Relaxed structures: Sn3CdS4

Biaxial strain was applied to Sn3CdS4 in the (001) plane. Positive strain is tensile. The atoms and the rest of the lattice relaxed, so that the only stress is the imposed one.

Sn3CdS4 (Pm-3m), unstable to distortion according to a learned potential, relaxed in PBEsol (Quantum ESPRESSO):
{"group": "Pm-3m", "cell": {"a": 5.649}, "sites": [["Cd", "1a", 0, 0, 0], ["S", "1b", 0.5, 0.5, 0.5], ["S", "3d", 0, 0, 0.5], ["Sn", "3c", 0, 0.5, 0.5]]}

Sn3CdS4 (Pm-3m), unstable to distortion according to a learned potential, relaxed in LDA (VASP):
{"group": "Pm-3m", "cell": {"a": 5.613}, "sites": [["Cd", "1a", 0, 0, 0], ["S", "1b", 0.5, 0.5, 0.5], ["S", "3d", 0, 0, 0.5], ["Sn", "3c", 0, 0.5, 0.5]]}

Sn3CdS4 (Pm-3m), -0.8% biaxial strain in the (001) plane, relaxed in r2SCAN (VASP):
{"group": "P4/mmm", "cell": {"a": 5.676, "c": 5.737}, "sites": [["Cd", "1a", 0, 0, 0], ["S", "1b", 0, 0, 0.5], ["S", "1d", 0.5, 0.5, 0.5], ["S", "2f", 0, 0.5, 0], ["Sn", "1c", 0.5, 0.5, 0], ["Sn", "2e", 0, 0.5, 0.5]]}

Sn3CdS4 (Pm-3m), -0.8% biaxial strain in the (001) plane, relaxed in PBEsol (Quantum ESPRESSO):
{"group": "P4/mmm", "cell": {"a": 5.604, "c": 5.664}, "sites": [["Cd", "1a", 0, 0, 0], ["S", "1b", 0, 0, 0.5], ["S", "1d", 0.5, 0.5, 0.5], ["S", "2f", 0, 0.5, 0], ["Sn", "1c", 0.5, 0.5, 0], ["Sn", "2e", 0, 0.5, 0.5]]}

Sn3CdS4 (Pm-3m), -1.6% biaxial strain in the (001) plane, relaxed in r2SCAN (VASP):
{"group": "P4/mmm", "cell": {"a": 5.63, "c": 5.754}, "sites": [["Cd", "1a", 0, 0, 0], ["S", "1b", 0, 0, 0.5], ["S", "1d", 0.5, 0.5, 0.5], ["S", "2f", 0, 0.5, 0], ["Sn", "1c", 0.5, 0.5, 0], ["Sn", "2e", 0, 0.5, 0.5]]}

Sn3CdS4 (Pm-3m), -1.6% biaxial strain in the (001) plane, relaxed in PBEsol (Quantum ESPRESSO):
{"group": "P4/mmm", "cell": {"a": 5.559, "c": 5.68}, "sites": [["Cd", "1a", 0, 0, 0], ["S", "1b", 0, 0, 0.5], ["S", "1d", 0.5, 0.5, 0.5], ["S", "2f", 0, 0.5, 0], ["Sn", "1c", 0.5, 0.5, 0], ["Sn", "2e", 0, 0.5, 0.5]]}

Sn3CdS4 (Pm-3m), -2.4% biaxial strain in the (001) plane, relaxed in r2SCAN (VASP):
{"group": "P4/mmm", "cell": {"a": 5.584, "c": 5.772}, "sites": [["Cd", "1a", 0, 0, 0], ["S", "1b", 0, 0, 0.5], ["S", "1d", 0.5, 0.5, 0.5], ["S", "2f", 0, 0.5, 0], ["Sn", "1c", 0.5, 0.5, 0], ["Sn", "2e", 0, 0.5, 0.5]]}

Sn3CdS4 (Pm-3m), -2.4% biaxial strain in the (001) plane, relaxed in PBEsol (Quantum ESPRESSO):
{"group": "P4/mmm", "cell": {"a": 5.514, "c": 5.696}, "sites": [["Cd", "1a", 0, 0, 0], ["S", "1b", 0, 0, 0.5], ["S", "1d", 0.5, 0.5, 0.5], ["S", "2f", 0, 0.5, 0], ["Sn", "1c", 0.5, 0.5, 0], ["Sn", "2e", 0, 0.5, 0.5]]}

Sn3CdS4 (Pm-3m), -2.4% biaxial strain in the (001) plane, relaxed in LDA (VASP):
{"group": "P4/mmm", "cell": {"a": 5.478, "c": 5.662}, "sites": [["Cd", "1a", 0, 0, 0], ["S", "1b", 0, 0, 0.5], ["S", "1d", 0.5, 0.5, 0.5], ["S", "2f", 0, 0.5, 0], ["Sn", "1c", 0.5, 0.5, 0], ["Sn", "2e", 0, 0.5, 0.5]]}

Sn3CdS4 (Pm-3m), -2.4% biaxial strain in the (001) plane, other dimensions held, relaxed in r2SCAN (VASP):
{"group": "P4/mmm", "cell": {"a": 5.584, "c": 5.722}, "sites": [["Cd", "1a", 0, 0, 0], ["S", "1b", 0, 0, 0.5], ["S", "1d", 0.5, 0.5, 0.5], ["S", "2f", 0, 0.5, 0], ["Sn", "1c", 0.5, 0.5, 0], ["Sn", "2e", 0, 0.5, 0.5]]}

Sn3CdS4 (Pm-3m), -2.4% biaxial strain in the (001) plane, other dimensions held, relaxed in PBEsol (Quantum ESPRESSO):
{"group": "P4/mmm", "cell": {"a": 5.514, "c": 5.65}, "sites": [["Cd", "1a", 0, 0, 0], ["S", "1b", 0, 0, 0.5], ["S", "1d", 0.5, 0.5, 0.5], ["S", "2f", 0, 0.5, 0], ["Sn", "1c", 0.5, 0.5, 0], ["Sn", "2e", 0, 0.5, 0.5]]}
